Crystal record: Lu5ScIn2O (I4mm)

Lu5ScIn2O was modelled from Sc6In2O (Fm-3m) by replacing 83.3% of the Sc by Lu in an ordered pattern.

Method
Structure relaxed by r2SCAN in the program VASP. Relaxed separately: PBEsol (GPAW) and the machine-learned potential MACE-MPA-0.

Computing times, on virtual CPUs of a shared AMD EPYC server
Method | k-points | One run
r2SCAN (VASP) | 6×6×6 | not given
r2SCAN (GPAW) | 6×6×6 | 22 min on 8 CPUs
PBEsol (GPAW) | 6×6×6 | 7.6 min on 8 CPUs
MACE-MPA-0 | n/a | under 1 s on 1 CPU
One run is the wall time to compute the 9-atom cell from scratch, at fixed geometry with those k-points, plus any analysis of its bands, orbitals and charges, which differs between methods.

The density of states is a broadened average over interpolated bands, and can be 20% or more from the value at the Fermi level itself.

Properties
Formation energy (eV/atom): r2SCAN gives −0.949, PBEsol gives −0.895, MACE-MPA-0 gives −0.911
Volume per atom (Å³): r2SCAN gives 22.64, PBEsol gives 21.80, MACE-MPA-0 gives 23.13
Bulk modulus (GPa): MACE-MPA-0 gives 61
Density of states within 0.4 eV of E_F (states/eV per atom): r2SCAN gives 0.88, PBEsol gives 0.86

It has no band gap in r2SCAN, and the states at the Fermi level are mainly Lu d and Sc d.

Stability
At 0 K, MACE-MPA-0 finds no imaginary vibration in a supercell of 72 atoms. Its r2SCAN energy of mixing from Sc6In2O and Lu6In2O in the Fm-3m structure is +5 meV/atom.

Structure
The crystal is tetragonal (I4mm). Its primitive cell in POSCAR format:
Lu5ScIn2O
1.0
0 4.652 4.6799
4.6799 0 4.6799
4.6799 4.652 0
O Lu Sc In
1 5 1 2
Direct
0.9935 0.0065 0.9935
0.7501 0.2499 0.2514
0.2514 0.7486 0.7501
0.2474 0.7526 0.2474
0.2514 0.2499 0.7501
0.7501 0.7486 0.2514
0.7557 0.2443 0.7557
0.2502 0.2498 0.2502
0.7502 0.7498 0.7502